Relaxed structures: Cs2AgInBr6

The amount of Se in Cs2AgInBr6 was varied, by putting it in place of one Br atom in cells of 20 and 10 atoms. In each cell the atoms and the lattice relaxed.

Se substituting for Br in Cs2AgInBr6 (Fm-3m), 8.33% Se, spin-polarized, relaxed in PBEsol (VASP):
20
Lattice="0.0588 0.0337 7.7472 6.2915 -4.5235 0.0286 6.1733 8.8765 0.0851" pbc="T T T"
Cs 4.624 0.043 0.056
Br 10.935 2.212 0.142
Se 7.514 -2.268 0.318
Br 4.938 -3.158 1.912
Br 7.859 1.095 2.003
Br 4.692 3.317 2.038
Br 7.765 7.654 1.99
In 6.264 2.162 3.918
Br 7.78 4.337 3.926
Ag 9.402 6.54 3.882
Cs 4.684 6.66 3.934
Cs 7.867 -2.259 4.022
Br 4.715 0.042 3.967
Br 1.697 -1.144 5.751
Br 10.928 5.392 5.844
Br 7.823 1.118 5.872
Br 4.685 3.342 5.882
In 0.165 -0.026 7.631
Ag 3.01 4.246 7.774
Cs 7.847 4.431 7.808

Se substituting for Br in Cs2AgInBr6 (Fm-3m), 8.33% Se, spin-polarized, relaxed in r2SCAN (VASP):
20
Lattice="0.0588 0.0177 7.8634 6.3937 -4.5799 0.0377 6.2783 8.9935 0.0667" pbc="T T T"
Cs 4.735 -0.01 0.049
Ag 3.04 4.344 0.034
Br 11.136 2.229 0.105
Se 7.78 -2.348 0.191
Br 4.982 -3.317 1.918
Br 7.856 7.775 1.986
Br 7.955 1.127 2.073
Br 4.803 3.34 2.096
Cs 7.989 -2.313 4.031
Br 4.831 0.033 3.985
In 6.363 2.204 3.986
Br 7.87 4.407 4.022
Ag 9.546 6.653 3.954
Cs 4.751 6.756 3.984
Br 1.694 -1.091 5.895
Br 7.918 1.144 5.924
Br 4.743 3.314 5.941
Br 11.118 5.461 5.977
In 0.121 -0.026 7.792
Cs 7.973 4.48 7.93

Se substituting for Br in Cs2AgInBr6 (Fm-3m), 16.7% Se, relaxed in PBEsol (VASP) (doubtful):
10
Lattice="6.4426 -4.6717 -0.1871 6.1771 1.7932 -4.0429 6.0434 1.9281 3.9003" pbc="T T T"
Br 11.016 -1.733 -2.276
Br 7.759 0.597 -2.07
Ag 9.364 -0.862 -0.381
Cs 13.972 -0.645 -0.182
Br 10.766 1.64 -0.218
Cs 4.63 -0.144 -0.032
Se 7.44 -2.363 0.286
Br 10.858 -1.551 1.755
Br 7.757 0.886 1.872
In 6.235 1.884 3.76
